HfTiPd4Al2 (P-6m2)

The starting structure is a calculated one from the Open Quantum Materials Database.

Structure relaxed by r2SCAN in a DFT program. Relaxed separately: PBEsol.

Computing times, on virtual CPUs of a shared AMD EPYC server
Method | k-points | One run
r2SCAN | 9×9×4 | 58 s on 1 CPU
PBEsol | 9×9×4 | 39 s on 1 CPU
r2SCAN+SOC | 9×9×4 | 67 s on 2 CPUs
HSE06 | 7×7×3 | 42 s on 4 CPUs
PBEsol+DMFT (w2dynamics) | 12×12×6 | not given
One run is the wall time to compute the 8-atom cell from scratch, at fixed geometry with those k-points, plus any analysis of its bands, orbitals and charges, which differs between methods. DMFT's k-points and times are for primitive cells, which can have fewer atoms, and one run covers its bands and all the iterations of its loop.

The resistivity is only the part that phonons cause in a perfect, ordered crystal, by the Boltzmann equation with harmonic phonons and no thermal expansion. In tests, half of 74 compounds measured 1.1 to 2 times r2SCAN's value, or 1.2 to 2.1 times PBEsol's, in part from their defects. A quarter measured more, carbides often several times as much, and a few about a third less than was computed. Spin-orbit coupling is left out, and can matter with Hf: in tests with Ta, W, Re, Ir and Pt, leaving it out put the resistivity 4 to 36% low. The mean over directions is the inverse of the mean conductivity, and is near a polycrystal's value.

data_HfTiPd4Al2
_symmetry_space_group_name_H-M 'P-6m2'
_symmetry_Int_Tables_number 187
_cell_length_a 4.237
_cell_length_b 4.237
_cell_length_c 8.391
_cell_angle_alpha 90
_cell_angle_beta 90
_cell_angle_gamma 120
loop_
_atom_site_label
_atom_site_fract_x
_atom_site_fract_y
_atom_site_fract_z
Al1 0.3333 0.6667 0.264
Ti1 0 0 0.5
Pd1 0.6667 0.3333 0.3393
Pd2 0 0 0.1669
Hf1 0.6667 0.3333 0

Property | Method and value
Formation energy (eV/atom) | r2SCAN gives −0.776, PBEsol gives −0.768
Volume per atom (Å³) | r2SCAN gives 16.30, PBEsol gives 16.05
Resistivity from phonons at 300 K (mean over directions), in μΩ cm | r2SCAN gives 30.7, PBEsol gives 28.5
Bulk modulus (GPa) | PBEsol gives 166

It has no band gap in r2SCAN. It has none in HSE06 either. Dynamical mean-field theory (PBEsol+DMFT in w2dynamics; U = 5.1 eV and J = 0.7 eV on Pd d; U = 3.7 eV and J = 0.57 eV on Ti d) describes the paramagnet at 600 K. Such results depend on U and J. The paramagnet is a Fermi liquid. It has a mass enhancement of 1.1 and no large unscreened d moment.

At 0 K, r2SCAN finds no imaginary vibration in a supercell of 256 atoms.